Relaxed structures: VSSe

In VSSe, the spins of the V atoms were started parallel, alternating in sign from one plane of V to the next, or absent. The atoms, the lattice and the sizes of the moments relaxed in each state.

VSSe (P-6m2), spins ferromagnetic, relaxed in PBE+D3(BJ) (GPAW):
{"group": "P-6m2", "cell": {"a": 3.216, "c": 11.897}, "sites": [["S", "2g", 0, 0, 0.1229], ["Se", "2i", "2/3", "1/3", 0.364], ["V", "1b", 0, 0, 0.5], ["V", "1e", "2/3", "1/3", 0]]}

VSSe (P-6m2), spins alternating (0001) planes, relaxed in PBE+D3(BJ) (GPAW):
{"group": "P-6m2", "cell": {"a": 3.215, "c": 11.918}, "sites": [["S", "2g", 0, 0, 0.1228], ["Se", "2i", "2/3", "1/3", 0.3641], ["V", "1b", 0, 0, 0.5], ["V", "1e", "2/3", "1/3", 0]]}

VSSe (P-6m2), no spin, relaxed in PBE+D3(BJ) (GPAW):
{"group": "P-6m2", "cell": {"a": 3.203, "c": 11.88}, "sites": [["S", "2g", 0, 0, 0.1227], ["Se", "2i", "2/3", "1/3", 0.3636], ["V", "1b", 0, 0, 0.5], ["V", "1e", "2/3", "1/3", 0]]}
